Relaxed structures: NiSe

Biaxial strain was applied to NiSe in the (0001) plane. Positive strain is tensile. The atoms and the rest of the lattice relaxed, so that the only stress is the imposed one.

NiSe (P63/mmc), -2% biaxial strain in the (0001) plane, relaxed in PBEsol (GPAW):
{"group": "P6_3/mmc", "cell": {"a": 3.579, "c": 5.217}, "sites": [["Ni", "2a", 0, 0, 0], ["Se", "2c", "1/3", "2/3", 0.25]]}

NiSe (P63/mmc), -1% biaxial strain in the (0001) plane, relaxed in PBEsol (GPAW):
{"group": "P6_3/mmc", "cell": {"a": 3.616, "c": 5.159}, "sites": [["Ni", "2a", 0, 0, 0], ["Se", "2c", "1/3", "2/3", 0.25]]}

NiSe (P63/mmc), +1% biaxial strain in the (0001) plane, relaxed in PBEsol (GPAW):
{"group": "P6_3/mmc", "cell": {"a": 3.689, "c": 5.056}, "sites": [["Ni", "2a", 0, 0, 0], ["Se", "2c", "1/3", "2/3", 0.25]]}

NiSe (P63/mmc), +2% biaxial strain in the (0001) plane, relaxed in PBEsol (GPAW):
{"group": "P6_3/mmc", "cell": {"a": 3.725, "c": 5.009}, "sites": [["Ni", "2a", 0, 0, 0], ["Se", "2c", "1/3", "2/3", 0.25]]}

NiSe (P63/mmc), +2% biaxial strain in the (0001) plane, other dimensions held, relaxed in PBEsol (GPAW):
{"group": "P6_3/mmc", "cell": {"a": 3.725, "c": 5.106}, "sites": [["Ni", "2a", 0, 0, 0], ["Se", "2c", "1/3", "2/3", 0.25]]}
